Relaxed structures: Au3GaAl2

One point defect at a time was put into Au3GaAl2: Al-on-Ga antisite; Au-on-Ga antisite; Ga interstitial. The perfect cell has 24 atoms. Its lattice was held, and the atoms relaxed.

A neutral Al-on-Ga antisite in Au3GaAl2 (P21/m), 24-atom cell, relaxed in r2SCAN:
24
Lattice="0 -6.931 0 6.2757 -3.4655 0.0183 -1.7327 3.4655 9.5247" pbc="T T T"
Al 1.885 -6.042 0.351
Al 1.885 -2.622 0.351
Au 0.27 -0.866 1.446
Au 0.28 -4.332 1.522
Au 4.141 -6.073 1.673
Au 4.141 -2.591 1.673
Al 2.55 -4.332 2.736
Al 2.501 -0.866 2.722
Ga -0.38 -2.588 3.625
Ga -0.38 0.855 3.625
Au 3.438 -6.077 4.645
Au 3.438 -2.587 4.645
Au 1.119 -4.332 4.906
Au 1.078 -0.866 4.941
Ga 4.938 -7.797 5.925
Al 4.897 -4.332 5.914
Al 2.01 -6.058 6.818
Al 2.01 -2.606 6.818
Au 0.402 -4.332 7.881
Au 0.4 -0.866 7.857
Au 4.281 -6.037 8.029
Au 4.281 -2.627 8.029
Al 2.662 -4.332 9.197
Al 2.668 -0.866 9.183

A neutral Al-on-Ga antisite in Au3GaAl2 (P21/m), 24-atom cell, relaxed in PBEsol:
24
Lattice="0 -6.8555 0 6.2492 -3.4277 0.0334 -1.7024 3.4277 9.5184" pbc="T T T"
Al 1.879 -5.981 0.355
Al 1.879 -2.588 0.355
Au 0.244 -0.857 1.444
Au 0.258 -4.285 1.51
Au 4.133 -6.011 1.685
Au 4.133 -2.558 1.685
Al 2.52 -4.285 2.738
Al 2.468 -0.857 2.73
Ga -0.354 -2.56 3.615
Ga -0.354 0.846 3.615
Au 3.432 -6.012 4.623
Au 3.432 -2.558 4.623
Au 1.132 -4.285 4.933
Au 1.088 -0.857 4.967
Ga 4.92 -7.712 5.938
Al 4.874 -4.285 5.939
Al 2.046 -5.993 6.821
Al 2.046 -2.576 6.821
Au 0.414 -4.285 7.877
Au 0.412 -0.857 7.857
Au 4.306 -5.981 8.049
Au 4.306 -2.588 8.049
Al 2.675 -4.285 9.197
Al 2.672 -0.857 9.193

A neutral Au-on-Ga antisite in Au3GaAl2 (P21/m), 24-atom cell, relaxed in r2SCAN:
24
Lattice="0 -6.931 0 6.2757 -3.4655 0.0183 -1.7327 3.4655 9.5247" pbc="T T T"
Al 1.906 -6.057 0.33
Al 1.906 -2.606 0.33
Au 0.234 -0.866 1.445
Au 0.282 -4.332 1.475
Au 4.137 -6.111 1.665
Au 4.137 -2.553 1.665
Al 2.538 -4.332 2.71
Al 2.426 -0.866 2.68
Ga -0.409 -2.575 3.65
Ga -0.409 0.842 3.65
Au 3.362 -6.186 4.504
Au 3.362 -2.478 4.504
Au 1.119 -4.332 4.898
Au 1.014 -0.866 4.958
Ga 4.927 -7.797 5.957
Au 4.675 -4.332 6.068
Al 2.132 -6.044 6.79
Al 2.132 -2.62 6.79
Au 0.51 -4.332 7.845
Au 0.513 -0.866 7.864
Au 4.326 -6.185 8.159
Au 4.326 -2.479 8.159
Al 2.749 -4.332 9.154
Al 2.617 -0.866 9.263

A neutral Au-on-Ga antisite in Au3GaAl2 (P21/m), 24-atom cell, relaxed in PBEsol:
24
Lattice="0 -6.8555 0 6.2492 -3.4277 0.0334 -1.7024 3.4277 9.5184" pbc="T T T"
Al 1.906 -5.987 0.336
Al 1.906 -2.583 0.336
Au 0.203 -0.857 1.403
Au 0.282 -4.285 1.502
Au 4.133 -6.079 1.672
Au 4.133 -2.49 1.672
Al 2.55 -4.285 2.709
Al 2.358 -0.857 2.699
Ga -0.385 -2.528 3.639
Ga -0.385 0.814 3.639
Au 3.362 -6.13 4.492
Au 3.362 -2.44 4.492
Au 1.145 -4.285 4.902
Au 1.006 -0.857 5.021
Ga 4.935 -7.712 5.955
Au 4.606 -4.285 6.104
Al 2.168 -5.984 6.788
Al 2.168 -2.585 6.788
Au 0.537 -4.285 7.837
Au 0.49 -0.857 7.863
Au 4.353 -6.149 8.178
Au 4.353 -2.42 8.178
Al 2.785 -4.285 9.137
Al 2.592 -0.857 9.278

A neutral Ga interstitial in Au3GaAl2 (P21/m), 24-atom cell, relaxed in r2SCAN:
25
Lattice="0 -6.931 0 6.2757 -3.4655 0.0183 -1.7327 3.4655 9.5247" pbc="T T T"
Al 2 -6.077 0.391
Al 2.026 -2.621 0.38
Au 0.378 -4.357 1.434
Au 0.392 -0.862 1.483
Au 4.245 -6 1.672
Au 4.237 -2.679 1.697
Al 2.655 -0.81 2.666
Al 2.587 -4.38 2.763
Ga -0.138 -2.653 3.421
Ga -0.255 0.969 3.57
Au 3.469 -2.507 4.434
Au 3.678 -6.059 4.698
Au 1.224 -0.731 4.85
Au 1.295 -4.432 4.971
Ga 4.973 -3.857 5.93
Al -0.249 -2.653 5.967
Ga 4.511 -1.157 6.343
Al 2.141 -6.071 6.882
Ga 2.296 -2.681 6.871
Au 0.452 -4.357 7.899
Au 0.53 -0.916 7.871
Au 4.349 -5.974 8.197
Au 4.397 -2.747 8.415
Al 2.748 -0.824 9.2
Al 2.615 -4.405 9.324

A neutral Ga interstitial in Au3GaAl2 (P21/m), 24-atom cell, relaxed in PBEsol:
25
Lattice="0 -6.8555 0 6.2492 -3.4277 0.0334 -1.7024 3.4277 9.5184" pbc="T T T"
Al 2.021 -5.997 0.365
Al 2.012 -2.604 0.411
Au 0.352 -4.334 1.428
Au 0.379 -0.821 1.459
Au 4.255 -5.931 1.681
Au 4.225 -2.654 1.717
Al 2.624 -0.784 2.672
Al 2.557 -4.346 2.766
Ga -0.086 -2.603 3.404
Ga -0.258 0.97 3.585
Au 3.436 -2.478 4.431
Au 3.69 -6.003 4.666
Au 1.233 -0.708 4.881
Au 1.31 -4.395 4.995
Ga 4.928 -3.82 5.944
Al -0.232 -2.627 5.963
Ga 4.476 -1.139 6.353
Al 2.204 -5.996 6.879
Ga 2.306 -2.682 6.907
Au 0.552 -0.884 7.85
Au 0.442 -4.344 7.893
Au 4.387 -5.892 8.229
Au 4.421 -2.732 8.436
Al 2.765 -0.817 9.196
Al 2.612 -4.36 9.331
